Relaxed structures: Hf2In2C

Biaxial strain was applied to Hf2In2C in the (0001) plane. Positive strain is tensile. Indices refer to the conventional cell of the ordered crystal (R-3m). The atoms and the rest of the lattice relaxed, so that the only stress is the imposed one.

Hf2In2C (R-3m), relaxed in HSE06 (our DFT code):
{"group": "R-3m", "cell": {"a": 3.333, "c": 30.397}, "sites": [["C", "3a", 0, 0, 0], ["Hf", "6c", 0, 0, 0.2937], ["In", "6c", 0, 0, 0.4541]]}

Hf2In2C (R-3m), relaxed in rev-vdW-DF2 (CP2K):
{"group": "R-3m", "cell": {"a": 3.329, "c": 30.46}, "sites": [["C", "3a", 0, 0, 0], ["Hf", "6c", 0, 0, 0.2938], ["In", "6c", 0, 0, 0.4537]]}

Hf2In2C (R-3m), -1.5% biaxial strain in the (0001) plane, relaxed in r2SCAN (our DFT code):
{"group": "R-3m", "cell": {"a": 3.28, "c": 30.536}, "sites": [["C", "3a", 0, 0, 0], ["Hf", "6c", 0, 0, 0.2933], ["In", "6c", 0, 0, 0.4541]]}

Hf2In2C (R-3m), -1.5% biaxial strain in the (0001) plane, relaxed in PBEsol (our DFT code):
{"group": "R-3m", "cell": {"a": 3.251, "c": 30.419}, "sites": [["C", "3a", 0, 0, 0], ["Hf", "6c", 0, 0, 0.2932], ["In", "6c", 0, 0, 0.4541]]}

Hf2In2C (R-3m), -1.5% biaxial strain in the (0001) plane, relaxed in HSE06 (our DFT code):
{"group": "R-3m", "cell": {"a": 3.283, "c": 30.56}, "sites": [["C", "3a", 0, 0, 0], ["Hf", "6c", 0, 0, 0.2934], ["In", "6c", 0, 0, 0.4543]]}

Hf2In2C (R-3m), +1.5% biaxial strain in the (0001) plane, relaxed in r2SCAN (our DFT code):
{"group": "R-3m", "cell": {"a": 3.38, "c": 30.195}, "sites": [["C", "3a", 0, 0, 0], ["Hf", "6c", 0, 0, 0.2938], ["In", "6c", 0, 0, 0.4537]]}

Hf2In2C (R-3m), +1.5% biaxial strain in the (0001) plane, relaxed in PBEsol (our DFT code):
{"group": "R-3m", "cell": {"a": 3.35, "c": 30.032}, "sites": [["C", "3a", 0, 0, 0], ["Hf", "6c", 0, 0, 0.2937], ["In", "6c", 0, 0, 0.4537]]}

Hf2In2C (R-3m), +1.5% biaxial strain in the (0001) plane, relaxed in HSE06 (our DFT code):
{"group": "R-3m", "cell": {"a": 3.383, "c": 30.247}, "sites": [["C", "3a", 0, 0, 0], ["Hf", "6c", 0, 0, 0.2939], ["In", "6c", 0, 0, 0.4539]]}

Hf2In2C (R-3m), +3% biaxial strain in the (0001) plane, relaxed in r2SCAN (our DFT code):
{"group": "R-3m", "cell": {"a": 3.43, "c": 30.046}, "sites": [["C", "3a", 0, 0, 0], ["Hf", "6c", 0, 0, 0.294], ["In", "6c", 0, 0, 0.4535]]}

Hf2In2C (R-3m), +3% biaxial strain in the (0001) plane, relaxed in PBEsol (our DFT code):
{"group": "R-3m", "cell": {"a": 3.399, "c": 29.872}, "sites": [["C", "3a", 0, 0, 0], ["Hf", "6c", 0, 0, 0.294], ["In", "6c", 0, 0, 0.4534]]}

Hf2In2C (R-3m), +3% biaxial strain in the (0001) plane, relaxed in HSE06 (our DFT code):
{"group": "R-3m", "cell": {"a": 3.433, "c": 30.108}, "sites": [["C", "3a", 0, 0, 0], ["Hf", "6c", 0, 0, 0.2941], ["In", "6c", 0, 0, 0.4537]]}

Hf2In2C (R-3m), +3% biaxial strain in the (0001) plane, relaxed in rev-vdW-DF2 (CP2K):
{"group": "R-3m", "cell": {"a": 3.429, "c": 30.13}, "sites": [["C", "3a", 0, 0, 0], ["Hf", "6c", 0, 0, 0.2942], ["In", "6c", 0, 0, 0.4532]]}

Hf2In2C (R-3m), +3% biaxial strain in the (0001) plane, other dimensions held, relaxed in r2SCAN (our DFT code):
{"group": "R-3m", "cell": {"a": 3.43, "c": 30.355}, "sites": [["C", "3a", 0, 0, 0], ["Hf", "6c", 0, 0, 0.2942], ["In", "6c", 0, 0, 0.4534]]}

Hf2In2C (R-3m), +3% biaxial strain in the (0001) plane, other dimensions held, relaxed in PBEsol (our DFT code):
{"group": "R-3m", "cell": {"a": 3.399, "c": 30.202}, "sites": [["C", "3a", 0, 0, 0], ["Hf", "6c", 0, 0, 0.2942], ["In", "6c", 0, 0, 0.4534]]}

Hf2In2C (R-3m), +3% biaxial strain in the (0001) plane, other dimensions held, relaxed in HSE06 (our DFT code):
{"group": "R-3m", "cell": {"a": 3.433, "c": 30.397}, "sites": [["C", "3a", 0, 0, 0], ["Hf", "6c", 0, 0, 0.2943], ["In", "6c", 0, 0, 0.4536]]}
